Relaxed structures: AlP

The amount of Sn in AlP was varied, by putting it in place of one Al atom in cells of 36, 16 and 8 atoms. In each cell the atoms and the lattice relaxed.

Sn substituting for Al in AlP (P63mc), 5.56% Sn, relaxed in PBEsol (GPAW):
{"group": "R3m", "cell": {"a": 11.673, "c": 19.025}, "sites": [["Al", "3a", 0, 0, 0.4433], ["Al", "3a", 0, 0, 0.7787], ["Al", "9b", 0.1081, 0.554, 0.6104], ["Al", "9b", 0.1085, 0.5543, 0.9468], ["Al", "9b", 0.1107, 0.2214, 0.6109], ["Al", "18c", 0.0032, 0.3341, 0.4442], ["P", "3a", 0, 0, 0.3175], ["P", "3a", 0, 0, 0.653], ["P", "3a", 0, 0, 0.9787], ["P", "9b", 0.0948, 0.5474, 0.8222], ["P", "9b", 0.1105, 0.5553, 0.4855], ["P", "9b", 0.1108, 0.2215, 0.4857], ["P", "18c", 0.0012, 0.3336, 0.6527], ["Sn", "3a", 0, 0, 0.1129]]}

Sn substituting for Al in AlP (P63mc), 5.56% Sn, relaxed in PBE (CP2K):
{"group": "R3m", "cell": {"a": 11.754, "c": 19.216}, "sites": [["Al", "3a", 0, 0, 0.4434], ["Al", "3a", 0, 0, 0.7787], ["Al", "9b", 0.1079, 0.5539, 0.9468], ["Al", "9b", 0.1083, 0.5541, 0.6095], ["Al", "9b", 0.1108, 0.2217, 0.611], ["Al", "18c", 0.0028, 0.3333, 0.4442], ["P", "3a", 0, 0, 0.3177], ["P", "3a", 0, 0, 0.6531], ["P", "3a", 0, 0, 0.9766], ["P", "9b", 0.0916, 0.5458, 0.8231], ["P", "9b", 0.1099, 0.5549, 0.4851], ["P", "9b", 0.1109, 0.2218, 0.4859], ["P", "18c", 0.0014, 0.334, 0.653], ["Sn", "3a", 0, 0, 0.1128]]}

Sn substituting for Al in AlP (P63mc), 12.5% Sn, relaxed in PBEsol (GPAW):
16
Lattice="-6.3512 0.0035 -3.9212 -6.3512 0.0035 3.9212 -0.0037 6.7967 -3.9212" pbc="T T T"
Al -6.304 5.68 -5.882
P -7.178 4.451 -4.066
Al -6.339 2.258 -3.911
Al -9.547 4.51 -3.934
Al -3.196 4.507 -3.908
Al -9.507 1.15 -1.961
P -7.117 1.131 -1.961
Al -3.221 1.167 -1.961
P -10.261 5.669 -1.961
Sn -6.439 5.686 -1.961
P -3.877 5.676 -1.961
P -10.32 2.262 -0.014
Al -6.339 2.258 -0.01
P -3.969 2.258 0.014
P -7.178 4.451 0.145
P -7.21 1.317 1.961

Sn substituting for Al in AlP (P63mc), 12.5% Sn, relaxed in PBE (CP2K):
16
Lattice="-6.4338 0.0038 -3.9538 -6.4338 0.0038 3.9538 -0.0041 6.8407 -3.9538" pbc="T T T"
Al -6.403 5.711 -5.931
P -7.286 4.471 -4.115
Al -6.423 2.277 -3.957
Al -9.663 4.54 -3.968
Al -3.23 4.536 -3.939
Al -9.614 1.164 -1.977
P -7.203 1.15 -1.977
Al -3.266 1.178 -1.977
P -10.413 5.703 -1.977
Sn -6.498 5.711 -1.977
P -3.884 5.717 -1.977
P -10.464 2.278 -0.017
Al -6.423 2.277 0.003
P -4.03 2.274 0.017
P -7.286 4.471 0.161
P -7.321 1.331 1.977

Sn substituting for Al in AlP (P63mc), 25% Sn, relaxed in PBEsol (GPAW):
8
Lattice="0 -3.3788 1.9507 0 3.3788 1.9507 -13.4246 0 0" pbc="T T T"
Al -13.417 -1.126 1.951
P -11.022 -1.126 1.951
Sn -6.67 -1.126 1.951
P -3.893 -1.126 1.951
Al -10.281 1.126 1.951
P -7.892 1.126 1.951
Al -3.13 1.126 1.951
P -0.75 1.126 1.951

Sn substituting for Al in AlP (P63mc), 25% Sn, relaxed in PBE (CP2K):
8
Lattice="0 -3.4111 1.9694 0 3.4111 1.9694 -13.6279 0 0" pbc="T T T"
Al -13.616 -1.137 1.969
P -11.204 -1.137 1.969
Sn -6.792 -1.137 1.969
P -3.902 -1.137 1.969
Al -10.457 1.137 1.969
P -8.053 1.137 1.969
Al -3.148 1.137 1.969
P -0.745 1.137 1.969
